Relaxed structures: Sr2Zn4AlGe3

One point defect at a time was put into Sr2Zn4AlGe3: Zn vacancy (site 3 of 3); Sr vacancy; B interstitial. The perfect cell has 30 atoms. Its lattice was held, and the atoms relaxed.

Sr2Zn4AlGe3 (P-4m2), relaxed in r2SCAN:
{"group": "P-4m2", "cell": {"a": 4.295, "c": 10.884}, "sites": [["Al", "1c", 0.5, 0.5, 0.5], ["Ge", "1d", 0, 0, 0.5], ["Ge", "2g", 0, 0.5, 0.1331], ["Sr", "2g", 0, 0.5, 0.756], ["Zn", "1a", 0, 0, 0], ["Zn", "1b", 0.5, 0.5, 0], ["Zn", "2g", 0, 0.5, 0.3627]]}

Sr2Zn4AlGe3 (P-4m2), relaxed in PBEsol:
{"group": "P-4m2", "cell": {"a": 4.257, "c": 10.811}, "sites": [["Al", "1c", 0.5, 0.5, 0.5], ["Ge", "1d", 0, 0, 0.5], ["Ge", "2g", 0, 0.5, 0.1333], ["Sr", "2g", 0, 0.5, 0.7563], ["Zn", "1a", 0, 0, 0], ["Zn", "1b", 0.5, 0.5, 0], ["Zn", "2g", 0, 0.5, 0.3622]]}

Sr2Zn4AlGe3 (P-4m2), relaxed in r2SCAN+D3(BJ):
{"group": "P-4m2", "cell": {"a": 4.264, "c": 10.816}, "sites": [["Al", "1c", 0.5, 0.5, 0.5], ["Ge", "1d", 0, 0, 0.5], ["Ge", "2g", 0, 0.5, 0.1333], ["Sr", "2g", 0, 0.5, 0.7561], ["Zn", "1a", 0, 0, 0], ["Zn", "1b", 0.5, 0.5, 0], ["Zn", "2g", 0, 0.5, 0.3624]]}

A neutral Zn vacancy (site 3 of 3) in Sr2Zn4AlGe3 (P-4m2), 30-atom cell, relaxed in r2SCAN:
29
Lattice="4.2947 4.2947 0 -4.2947 8.5895 0 0 0 10.8839" pbc="T T T"
Zn -0.015 0.035 0.007
Zn 2.111 2.155 0.002
Zn 0.015 4.259 0.007
Zn 2.184 6.434 0.002
Ge -2.137 8.579 1.443
Ge 2.137 8.6 1.443
Ge 2.147 4.295 1.491
Sr 0 2.147 2.604
Sr 0.014 6.428 2.659
Sr -0.014 10.751 2.659
Zn -2.148 4.301 3.929
Zn -2.147 8.583 3.929
Zn 2.147 4.295 4.017
Al -2.147 6.442 5.446
Ge 0 8.589 5.409
Ge 0.046 0.073 5.464
Al 1.932 2.099 5.514
Ge -0.046 4.222 5.464
Al 2.363 6.491 5.514
Zn 0.114 6.433 6.886
Zn -0.114 10.746 6.886
Sr -2.106 4.289 8.222
Sr 2.147 4.295 8.203
Sr -2.188 8.595 8.222
Ge 0 2.147 9.397
Ge 0.014 6.439 9.436
Ge -0.014 10.74 9.436
Zn -2.147 6.442 10.865
Zn 0 8.589 10.874

A neutral Zn vacancy (site 3 of 3) in Sr2Zn4AlGe3 (P-4m2), 30-atom cell, relaxed in PBEsol:
29
Lattice="4.2569 4.2569 0 -4.2569 8.5139 0 0 0 10.8108" pbc="T T T"
Ge -2.122 8.508 1.437
Ge 2.122 8.519 1.437
Ge 2.128 4.257 1.469
Sr 0 2.128 2.59
Sr 0.012 6.373 2.639
Sr -0.012 10.654 2.639
Zn -2.122 4.251 3.91
Zn -2.135 8.519 3.91
Zn 2.128 4.257 3.972
Ge 0.026 0.067 5.439
Ge -0.026 4.19 5.439
Al -2.128 6.385 5.415
Ge 0 8.514 5.379
Al 1.899 2.098 5.502
Al 2.358 6.416 5.502
Zn 0.109 6.379 6.85
Zn -0.109 10.649 6.85
Sr -2.1 4.263 8.169
Sr 2.128 4.257 8.161
Sr -2.156 8.508 8.169
Ge 0 2.128 9.265
Ge 0.016 6.381 9.372
Ge -0.016 10.647 9.372
Zn -0.012 0.047 10.805
Zn 2.079 2.135 10.801
Zn 0.012 4.21 10.805
Zn -2.128 6.385 10.797
Zn 2.178 6.379 10.801
Zn 0 8.514 10.805

A neutral Zn vacancy (site 3 of 3) in Sr2Zn4AlGe3 (P-4m2), 30-atom cell, relaxed in r2SCAN+D3(BJ):
29
Lattice="4.2642 4.2642 0 -4.2642 8.5283 0 0 0 10.8163" pbc="T T T"
Zn -0.014 0.037 0.003
Zn 0.014 4.227 0.003
Ge -2.124 8.519 1.437
Ge 2.124 8.537 1.437
Ge 2.132 4.264 1.48
Sr 0 2.132 2.591
Sr 0.013 6.384 2.646
Sr -0.013 10.673 2.646
Zn -2.13 4.266 3.909
Zn -2.134 8.527 3.909
Zn 2.132 4.264 3.987
Ge 0.038 0.074 5.435
Ge -0.038 4.19 5.435
Al -2.132 6.396 5.414
Ge 0 8.528 5.377
Al 1.908 2.091 5.488
Al 2.357 6.438 5.488
Zn 0.114 6.388 6.844
Zn -0.114 10.669 6.844
Sr -2.094 4.262 8.167
Sr 2.132 4.264 8.151
Sr -2.17 8.531 8.167
Ge 0 2.132 9.318
Ge 0.014 6.393 9.375
Ge -0.014 10.663 9.375
Zn 2.093 2.14 10.814
Zn -2.132 6.396 10.8
Zn 2.171 6.389 10.814
Zn 0 8.528 10.808

A neutral Sr vacancy in Sr2Zn4AlGe3 (P-4m2), 30-atom cell, relaxed in r2SCAN:
29
Lattice="4.2947 4.2947 0 -4.2947 8.5895 0 0 0 10.8839" pbc="T T T"
Zn -2.147 6.442 0.012
Zn 0 8.589 0.008
Zn -0.007 0.067 0.055
Zn 2.081 2.154 0.054
Zn 0.007 4.228 0.055
Zn 2.214 6.435 0.054
Ge -2.135 4.281 1.439
Ge 2.147 4.295 1.443
Ge -2.16 8.603 1.439
Sr 0.018 6.428 2.631
Sr -0.018 10.751 2.631
Zn -2.087 4.25 3.906
Zn 2.147 4.295 3.881
Zn -2.207 8.634 3.906
Al 2.119 2.162 5.411
Ge 0.019 4.297 5.431
Ge 4.276 4.293 5.431
Al -2.147 6.442 5.422
Al 2.175 6.428 5.411
Ge 0 8.589 5.415
Zn 0 2.147 6.939
Zn 0.011 6.436 6.948
Zn -0.011 10.743 6.948
Sr -2.147 4.296 8.257
Sr 2.147 4.295 8.26
Sr -2.148 8.588 8.257
Ge 0 2.147 9.412
Ge 0.015 6.429 9.452
Ge -0.015 10.75 9.452

A neutral Sr vacancy in Sr2Zn4AlGe3 (P-4m2), 30-atom cell, relaxed in PBEsol:
29
Lattice="4.2569 4.2569 0 -4.2569 8.5139 0 0 0 10.8108" pbc="T T T"
Zn -0.007 0.056 0.045
Zn 2.073 2.136 0.044
Zn 0.007 4.201 0.045
Zn -2.128 6.385 0.014
Zn 2.184 6.378 0.044
Zn 0 8.514 0.011
Ge -2.113 4.24 1.434
Ge 2.128 4.257 1.436
Ge -2.144 8.531 1.434
Sr 0.014 6.373 2.614
Sr -0.014 10.655 2.614
Zn -2.074 4.216 3.88
Zn 2.128 4.257 3.856
Zn -2.183 8.555 3.88
Al 2.108 2.142 5.38
Ge 0.018 4.26 5.396
Ge 4.239 4.254 5.396
Al -2.128 6.385 5.387
Al 2.149 6.372 5.38
Ge 0 8.514 5.378
Zn 0 2.128 6.897
Zn 0.009 6.38 6.907
Zn -0.009 10.648 6.907
Sr -2.127 4.258 8.202
Sr 2.128 4.257 8.202
Sr -2.13 8.513 8.202
Ge 0 2.128 9.347
Ge 0.014 6.373 9.384
Ge -0.014 10.655 9.384

A neutral Sr vacancy in Sr2Zn4AlGe3 (P-4m2), 30-atom cell, relaxed in r2SCAN+D3(BJ):
29
Lattice="4.2642 4.2642 0 -4.2642 8.5283 0 0 0 10.8163" pbc="T T T"
Zn -2.132 6.396 0.013
Zn 0 8.528 0.01
Zn -0.008 0.063 0.053
Zn 2.069 2.14 0.052
Zn 0.008 4.201 0.053
Zn 2.195 6.389 0.052
Ge -2.117 4.247 1.436
Ge 2.132 4.264 1.44
Ge -2.147 8.545 1.436
Sr 0.017 6.383 2.621
Sr -0.017 10.674 2.621
Zn -2.072 4.22 3.883
Zn 2.132 4.264 3.857
Zn -2.192 8.572 3.883
Al 2.102 2.148 5.375
Ge 0.02 4.265 5.396
Ge 4.244 4.263 5.396
Al -2.132 6.396 5.389
Al 2.162 6.38 5.375
Ge 0 8.528 5.384
Zn 0 2.132 6.898
Zn 0.011 6.39 6.905
Zn -0.011 10.667 6.905
Sr -2.132 4.266 8.198
Sr 2.132 4.264 8.202
Sr -2.132 8.526 8.198
Ge 0 2.132 9.352
Ge 0.015 6.383 9.39
Ge -0.015 10.674 9.39

A neutral B interstitial in Sr2Zn4AlGe3 (P-4m2), 30-atom cell, relaxed in r2SCAN:
31
Lattice="4.2947 4.2947 0 -4.2947 8.5895 0 0 0 10.8839" pbc="T T T"
Zn 2.206 2.209 0.016
Zn 0.122 4.396 0.023
Zn 2.217 6.493 0.007
Zn 0.048 8.593 0.013
Ge -2.058 4.351 1.436
Ge 2.254 4.375 1.486
Ge -2.115 8.616 1.451
Sr 0.054 10.696 2.547
Sr 0.086 2.26 2.617
Sr 0.093 6.504 2.684
Zn -2.059 4.394 3.928
Zn 2.298 4.423 4.01
Zn -2.126 8.606 3.958
Ge 0.053 12.124 5.309
B -0.043 1.2 5.389
Al 2.04 2.16 5.416
Al 2.369 6.647 5.433
Ge 0.036 8.58 5.406
Ge 0.126 4.477 5.451
Al -2.078 6.4 5.463
Zn 0.118 6.538 6.911
Zn 0.107 2.448 7.057
Zn -0.03 10.482 7.05
Sr 2.325 4.412 8.137
Sr -2.196 8.571 8.179
Sr -2.058 4.373 8.308
Ge 0.088 6.503 9.412
Ge 0.09 2.249 9.483
Ge 0.037 10.746 9.483
Zn 0.054 0.061 10.878
Zn -2.056 6.493 10.877

A neutral B interstitial in Sr2Zn4AlGe3 (P-4m2), 30-atom cell, relaxed in PBEsol:
31
Lattice="4.2569 4.2569 0 -4.2569 8.5139 0 0 0 10.8108" pbc="T T T"
Zn 2.187 2.193 0.027
Zn 0.127 4.352 0.025
Zn 2.205 6.43 0.008
Zn 0.048 8.518 0.021
Ge -2.036 4.311 1.424
Ge -2.099 8.539 1.443
Ge 2.24 4.337 1.49
Sr 0.055 10.603 2.532
Sr 0.095 2.242 2.6
Sr 0.099 6.446 2.648
Zn -2.021 4.36 3.885
Zn -2.093 8.513 3.923
Zn 2.314 4.397 3.993
B -0.093 1.214 5.316
Ge 0.075 12.021 5.282
Al 2.012 2.126 5.367
Ge 0.141 4.438 5.4
Al -2.042 6.334 5.442
Al 2.286 6.601 5.407
Ge 0.06 8.511 5.352
Zn 0.105 6.485 6.887
Zn 0.085 2.421 7.004
Zn -0.056 10.384 7.013
Sr 2.301 4.368 8.071
Sr -2.184 8.49 8.133
Sr -2.044 4.338 8.264
Ge 0.093 2.228 9.414
Ge 0.091 6.444 9.355
Ge 0.036 10.649 9.426
Zn 0.049 0.061 10.801
Zn -2.037 6.436 10.805

A neutral B interstitial in Sr2Zn4AlGe3 (P-4m2), 30-atom cell, relaxed in r2SCAN+D3(BJ):
31
Lattice="4.2642 4.2642 0 -4.2642 8.5283 0 0 0 10.8163" pbc="T T T"
Zn 2.19 2.194 0.02
Zn 0.122 4.363 0.022
Zn 2.203 6.447 0.006
Zn 0.047 8.532 0.015
Ge -2.044 4.321 1.429
Ge -2.103 8.556 1.446
Ge 2.241 4.346 1.48
Sr 0.052 10.618 2.535
Sr 0.088 2.251 2.6
Sr 0.091 6.459 2.666
Zn -2.043 4.362 3.901
Zn -2.123 8.545 3.933
Zn 2.293 4.398 3.984
B -0.041 1.193 5.34
Ge 0.053 12.032 5.286
Al 2.031 2.146 5.382
Ge 0.131 4.448 5.41
Al -2.056 6.354 5.433
Al 2.34 6.6 5.403
Ge 0.031 8.516 5.366
Zn 0.118 6.492 6.875
Zn 0.104 2.433 7.009
Zn -0.031 10.398 7.013
Sr 2.31 4.379 8.084
Sr -2.185 8.507 8.126
Sr -2.043 4.34 8.256
Ge 0.092 2.232 9.419
Ge 0.088 6.456 9.353
Ge 0.036 10.668 9.425
Zn 0.053 0.061 10.808
Zn -2.042 6.448 10.81
